Relaxed structures: InGa3Te2Se2

In InGa3Te2Se2, one Ga atom in 12 (site 2 of 3) was replaced by Hg or Pb. All runs used one cell of 32 atoms, in which the atoms and the lattice relaxed.

InGa3Te2Se2 (P3m1), relaxed in PBE+D3(BJ) (GPAW):
{"group": "P3m1", "cell": {"a": 4.006, "c": 16.29}, "sites": [["Ga", "1a", 0, 0, 0.0851], ["Ga", "1b", "1/3", "2/3", 0.4228], ["Ga", "1b", "1/3", "2/3", 0.574], ["In", "1a", 0, 0, 0.9255], ["Se", "1c", "2/3", "1/3", 0.3574], ["Se", "1c", "2/3", "1/3", 0.6394], ["Te", "1b", "1/3", "2/3", 0.1656], ["Te", "1b", "1/3", "2/3", 0.8301]]}

Hg substituting for Ga (site 2 of 3) in InGa3Te2Se2 (P3m1), 1 in 12, spin-polarized, relaxed in PBE+D3(BJ) (GPAW):
{"group": "P3m1", "cell": {"a": 8.041, "c": 16.146}, "sites": [["Ga", "1a", 0, 0, 0.5859], ["Ga", "1c", "2/3", "1/3", 0.9144], ["Ga", "3d", 0.1673, 0.3346, 0.9144], ["Ga", "3d", 0.5018, 0.0035, 0.5761], ["Ga", "3d", 0.5055, 0.011, 0.4219], ["Hg", "1a", 0, 0, 0.4312], ["In", "1c", "2/3", "1/3", 0.0759], ["In", "3d", 0.1671, 0.3341, 0.0755], ["Se", "1b", "1/3", "2/3", 0.3641], ["Se", "1b", "1/3", "2/3", 0.6402], ["Se", "3d", 0.3397, 0.1698, 0.6476], ["Se", "3d", 0.348, 0.174, 0.3541], ["Te", "1a", 0, 0, 0.1704], ["Te", "1a", 0, 0, 0.8349], ["Te", "3d", 0.0002, 0.5001, 0.1711], ["Te", "3d", 0.5001, 0.0001, 0.8336]]}

Pb substituting for Ga (site 2 of 3) in InGa3Te2Se2 (P3m1), 1 in 12, spin-polarized, relaxed in PBE+D3(BJ) (GPAW):
{"group": "P3m1", "cell": {"a": 8.086, "c": 16.363}, "sites": [["Ga", "1a", 0, 0, 0.6024], ["Ga", "1c", "2/3", "1/3", 0.9146], ["Ga", "3d", 0.0003, 0.5002, 0.5762], ["Ga", "3d", 0.1668, 0.3337, 0.9142], ["Ga", "3d", 0.502, 0.0041, 0.425], ["In", "1c", "2/3", "1/3", 0.0739], ["In", "3d", 0.1661, 0.3323, 0.0732], ["Pb", "1a", 0, 0, 0.4295], ["Se", "1b", "1/3", "2/3", 0.3633], ["Se", "1b", "1/3", "2/3", 0.6404], ["Se", "3d", 0.3489, 0.1744, 0.6468], ["Se", "3d", 0.3598, 0.1799, 0.3536], ["Te", "1a", 0, 0, 0.1682], ["Te", "1a", 0, 0, 0.8347], ["Te", "3d", 0.0002, 0.5001, 0.8349], ["Te", "3d", 0.0014, 0.5007, 0.1671]]}
